Relaxed structures: LaLu5Al2O12

In LaLu5Al2O12, a fraction x of the Al atoms was replaced by Sc. Every composition used one cell of 20 atoms with 2 of these sites, and the atoms and the lattice relaxed.

LaLu5Al2O12 (Cm), relaxed in PBE (SIESTA):
{"group": "Cm", "cell": {"a": 11.19, "b": 8.773, "c": 5.389, "beta": 90.46}, "sites": [["Al", "2a", 0.1927, 0, 0.5031], ["Al", "2a", 0.313, 0.5, 0.0033], ["La", "2a", 0.1078, 0.5, 0.4313], ["Lu", "2a", 0.3915, 0, 0.9282], ["Lu", "4b", 0.1039, 0.1908, 0.969], ["Lu", "4b", 0.3947, 0.3062, 0.469], ["O", "2a", 0.0464, 0, 0.644], ["O", "2a", 0.212, 0, 0.1703], ["O", "2a", 0.3004, 0.5, 0.6729], ["O", "2a", 0.4598, 0.5, 0.1459], ["O", "4b", 0.0062, 0.3348, 0.7098], ["O", "4b", 0.2422, 0.3408, 0.1555], ["O", "4b", 0.2597, 0.1578, 0.6667], ["O", "4b", 0.4816, 0.1654, 0.1945]]}

LaLu5ScAlO12 (Cm), relaxed in PBEsol (VASP):
{"group": "Cm", "cell": {"a": 11.085, "b": 8.696, "c": 5.408, "beta": 90.18}, "sites": [["Al", "2a", 0.1906, 0, 0.4918], ["La", "2a", 0.1044, 0.5, 0.5739], ["Lu", "2a", 0.3917, 0, 0.0738], ["Lu", "4b", 0.1041, 0.1885, 0.0277], ["Lu", "4b", 0.3932, 0.3019, 0.5354], ["O", "2a", 0.0467, 0, 0.3318], ["O", "2a", 0.2151, 0, 0.821], ["O", "2a", 0.2969, 0.5, 0.3753], ["O", "2a", 0.4718, 0.5, 0.8271], ["O", "4b", 0.0066, 0.3328, 0.2914], ["O", "4b", 0.2387, 0.3331, 0.8363], ["O", "4b", 0.2596, 0.1567, 0.3295], ["O", "4b", 0.4796, 0.1649, 0.8118], ["Sc", "2a", 0.319, 0.5, 0.0134]]}

LaLu5ScAlO12 (Cm), relaxed in PBE (SIESTA):
{"group": "Cm", "cell": {"a": 11.256, "b": 8.813, "c": 5.472, "beta": 90.04}, "sites": [["Al", "2a", 0.191, 0, 0.5089], ["La", "2a", 0.105, 0.5, 0.4262], ["Lu", "2a", 0.3917, 0, 0.9257], ["Lu", "4b", 0.104, 0.1887, 0.972], ["Lu", "4b", 0.3929, 0.301, 0.464], ["O", "2a", 0.0483, 0, 0.6695], ["O", "2a", 0.2138, 0, 0.1789], ["O", "2a", 0.2988, 0.5, 0.6256], ["O", "2a", 0.4699, 0.5, 0.1718], ["O", "4b", 0.0067, 0.3331, 0.7084], ["O", "4b", 0.2382, 0.3342, 0.1629], ["O", "4b", 0.2603, 0.1563, 0.6713], ["O", "4b", 0.4797, 0.1652, 0.1883], ["Sc", "2a", 0.3181, 0.5, 0.9875]]}

LaLu5Sc2O12 (Cm), relaxed in PBEsol (VASP):
{"group": "Cm", "cell": {"a": 10.939, "b": 8.749, "c": 5.508, "beta": 90.08}, "sites": [["La", "2a", 0.1061, 0.5, 0.4159], ["Lu", "2a", 0.3938, 0, 0.9176], ["Lu", "4b", 0.1143, 0.1998, 0.9622], ["Lu", "4b", 0.3857, 0.2979, 0.4622], ["O", "2a", 0.025, 0, 0.7687], ["O", "2a", 0.2213, 0, 0.1324], ["O", "2a", 0.2918, 0.5, 0.638], ["O", "2a", 0.4833, 0.5, 0.2682], ["O", "4b", 0.0053, 0.3345, 0.697], ["O", "4b", 0.2477, 0.162, 0.6565], ["O", "4b", 0.2516, 0.3397, 0.1531], ["O", "4b", 0.482, 0.1666, 0.1797], ["Sc", "2a", 0.1572, 0, 0.4811], ["Sc", "2a", 0.3483, 0.5, 0.9844]]}

LaLu5Sc2O12 (Cm), relaxed in PBE (SIESTA):
{"group": "Cm", "cell": {"a": 11.084, "b": 8.862, "c": 5.574, "beta": 90.01}, "sites": [["La", "2a", 0.1066, 0.5, 0.4169], ["Lu", "2a", 0.3937, 0, 0.9195], ["Lu", "4b", 0.1142, 0.1996, 0.9617], ["Lu", "4b", 0.3859, 0.2979, 0.4624], ["O", "2a", 0.0257, 0, 0.7674], ["O", "2a", 0.2208, 0, 0.1327], ["O", "2a", 0.2926, 0.5, 0.6393], ["O", "2a", 0.4829, 0.5, 0.2667], ["O", "4b", 0.0046, 0.3343, 0.6979], ["O", "4b", 0.2472, 0.1616, 0.6546], ["O", "4b", 0.2518, 0.3402, 0.1523], ["O", "4b", 0.4825, 0.1667, 0.1806], ["Sc", "2a", 0.1579, 0, 0.4813], ["Sc", "2a", 0.3475, 0.5, 0.9851]]}
